Relaxed structures: Cs2Tl2Cl3F3

In Cs2Tl2Cl3F3, one Tl atom in 6 (site 1 of 2) was replaced by Si or Pb. All runs used one cell of 30 atoms, in which the atoms and the lattice relaxed.

Si substituting for Tl (site 1 of 2) in Cs2Tl2Cl3F3 (R3m), 1 in 6, spin-polarized, relaxed in PBE:
30
Lattice="-7.4083 0 0 3.7042 6.4158 0 0 0 -19.1048" pbc="T T T"
Tl 0 0 -18.659
F 0 1.755 -17.278
Cs -3.704 2.139 -17.307
F -2.184 5.538 -17.278
F 2.184 5.538 -17.278
Tl 0 4.277 -16.514
Cs 0 0 -14.682
Cl -3.704 0.048 -14.125
Cl -5.515 3.184 -14.125
Cl -1.893 3.184 -14.125
Tl -3.704 2.139 -12.565
Cs 0 4.277 -11.526
F -5.25 1.246 -11.189
F -2.158 1.246 -11.189
F -3.704 3.924 -11.189
Si 0 0 -9.793
Cl 0 1.891 -8.786
Cs -3.704 2.139 -8.788
Cl -2.067 5.47 -8.786
Cl 2.067 5.47 -8.786
Tl 0 4.277 -5.939
F -1.635 3.333 -4.484
F 1.635 3.333 -4.484
F 0 6.166 -4.484
Cs 0 0 -3.987
Tl -3.704 2.139 -3.563
Cs 0 4.277 -2.008
Cl -5.572 1.06 -1.069
Cl -1.836 1.06 -1.069
Cl -3.704 4.296 -1.069

Pb substituting for Tl (site 1 of 2) in Cs2Tl2Cl3F3 (R3m), 1 in 6, spin-polarized, relaxed in PBE:
30
Lattice="-7.4406 0 0 3.7203 6.4437 0 0 0 -18.3442" pbc="T T T"
Tl 0 0 -18.071
F 0 1.762 -16.684
Cs -3.72 2.148 -16.701
F -2.195 5.563 -16.684
F 2.195 5.563 -16.684
Tl 0 4.296 -15.874
Cs 0 0 -14.16
Cl -3.72 0.024 -13.475
Cl -5.56 3.21 -13.475
Cl -1.881 3.21 -13.475
Tl -3.72 2.148 -11.977
Cs 0 4.296 -10.675
F -5.296 1.238 -10.631
F -2.144 1.238 -10.631
F -3.72 3.967 -10.631
Pb 0 0 -9.632
Cs -3.72 2.148 -8.025
Cl 0 2.104 -7.855
Cl -1.898 5.392 -7.855
Cl 1.898 5.392 -7.855
Tl 0 4.296 -5.856
Cs 0 0 -4.639
F -1.682 3.325 -4.529
F 1.682 3.325 -4.529
F 0 6.237 -4.529
Tl -3.72 2.148 -3.575
Cs 0 4.296 -1.993
Cl -5.595 1.065 -1.212
Cl -1.845 1.065 -1.212
Cl -3.72 4.313 -1.212
